Relaxed structures: Co3CuAl2

Films of Co3CuAl2 with (110) faces were cut to different thicknesses. Each has the bulk's composition, and bare surfaces. The in-plane lattice was held at the bulk's, and all atoms relaxed.

Co3CuAl2 (P4mm), spin-polarized, relaxed in r2SCAN:
{"group": "P4mm", "cell": {"a": 2.863, "c": 8.537}, "sites": [["Al", "1a", 0, 0, 0.9979], ["Al", "1b", 0.5, 0.5, 0.4954], ["Co", "1a", 0, 0, 0.3402], ["Co", "1a", 0, 0, 0.6732], ["Co", "1b", 0.5, 0.5, 0.8222], ["Cu", "1b", 0.5, 0.5, 0.1711]]}

The (110) surface of Co3CuAl2 (P4mm), 3.9 Å film, spin-polarized, relaxed in r2SCAN:
12
Lattice="8.6088 0 0 0 4.0197 0 0 0 14.9738" pbc="T T F"
Al 4.165 0 6.04
Al 0.177 2.01 6.312
Co 1.559 0 6.538
Cu 7.308 0 6.626
Co 2.894 2.01 6.582
Co 5.419 2.01 6.825
Co 5.419 0 8.149
Cu 7.308 2.01 8.348
Co 2.894 0 8.392
Co 1.559 2.01 8.436
Al 0.177 0 8.661
Al 4.165 2.01 8.933

The (110) surface of Co3CuAl2 (P4mm), 3.9 Å film, spin-polarized, relaxed in PBEsol:
12
Lattice="8.7539 0 0 0 3.9475 0 0 0 14.9738" pbc="T T F"
Al 4.194 0 6.041
Al 0.229 1.974 6.323
Co 1.61 0 6.578
Co 2.963 1.974 6.602
Cu 7.414 0 6.659
Co 5.475 1.974 6.871
Co 5.475 0 8.103
Cu 7.414 1.974 8.315
Co 2.963 0 8.372
Co 1.61 1.974 8.396
Al 0.229 0 8.65
Al 4.194 1.974 8.932

The (110) surface of Co3CuAl2 (P4mm), 5.9 Å film, spin-polarized, relaxed in r2SCAN:
18
Lattice="8.6088 0 0 0 4.0197 0 0 0 16.9475" pbc="T T F"
Al 0.066 2.01 6.258
Al 4.243 0 6.381
Cu 7.214 0 6.413
Co 1.508 0 6.503
Co 2.757 2.01 6.537
Co 5.751 2.01 6.575
Al 0.04 0 8.474
Co 2.771 0 8.474
Co 5.756 0 8.474
Co 1.42 2.01 8.474
Al 4.213 2.01 8.474
Cu 7.287 2.01 8.474
Co 1.508 0 10.444
Co 2.757 2.01 10.41
Co 5.751 2.01 10.373
Cu 7.214 0 10.535
Al 4.243 0 10.566
Al 0.066 2.01 10.689

The (110) surface of Co3CuAl2 (P4mm), 5.9 Å film, spin-polarized, relaxed in PBEsol:
18
Lattice="8.7539 0 0 0 3.9475 0 0 0 16.9475" pbc="T T F"
Al 4.353 0 6.332
Al 0.077 1.974 6.341
Cu 7.267 0 6.511
Co 1.581 0 6.619
Co 2.864 1.974 6.594
Co 5.745 1.974 6.606
Al 0.026 0 8.474
Co 2.931 0 8.474
Co 5.763 0 8.474
Co 1.485 1.974 8.474
Al 4.362 1.974 8.474
Cu 7.313 1.974 8.474
Co 1.581 0 10.328
Co 5.745 1.974 10.342
Cu 7.267 0 10.436
Co 2.864 1.974 10.354
Al 4.353 0 10.616
Al 0.077 1.974 10.606

The (110) surface of Co3CuAl2 (P4mm), 7.9 Å film, spin-polarized, relaxed in r2SCAN:
24
Lattice="8.6088 0 0 0 4.0197 0 0 0 18.9213" pbc="T T F"
Al 4.25 0 6.342
Al 0.049 2.01 6.275
Co 1.53 0 6.439
Cu 7.206 0 6.392
Co 2.753 2.01 6.489
Co 5.737 2.01 6.545
Al 0.051 0 8.408
Co 2.781 0 8.435
Co 5.736 0 8.437
Co 1.485 2.01 8.463
Al 4.228 2.01 8.472
Cu 7.237 2.01 8.466
Al 4.228 0 10.449
Co 1.485 0 10.458
Cu 7.237 0 10.455
Al 0.051 2.01 10.513
Co 2.781 2.01 10.487
Co 5.736 2.01 10.484
Co 2.753 0 12.432
Co 5.737 0 12.376
Co 1.53 2.01 12.483
Cu 7.206 2.01 12.529
Al 0.049 0 12.646
Al 4.25 2.01 12.579

The (110) surface of Co3CuAl2 (P4mm), 7.9 Å film, spin-polarized, relaxed in PBEsol:
24
Lattice="8.7539 0 0 0 3.9475 0 0 0 18.9213" pbc="T T F"
Al 4.319 0 6.31
Al 0.096 1.974 6.342
Cu 7.305 0 6.413
Co 1.586 0 6.627
Co 2.868 1.974 6.642
Co 5.749 1.974 6.608
Co 5.775 0 8.321
Al 0.003 0 8.429
Co 2.92 0 8.502
Co 1.487 1.974 8.511
Al 4.418 1.974 8.519
Cu 7.245 1.974 8.526
Co 1.487 0 10.41
Al 4.418 0 10.402
Cu 7.245 0 10.395
Co 2.92 1.974 10.42
Al 0.003 1.974 10.492
Co 5.775 1.974 10.6
Co 2.868 0 12.279
Co 5.749 0 12.313
Co 1.586 1.974 12.294
Cu 7.305 1.974 12.508
Al 0.096 0 12.579
Al 4.319 1.974 12.611
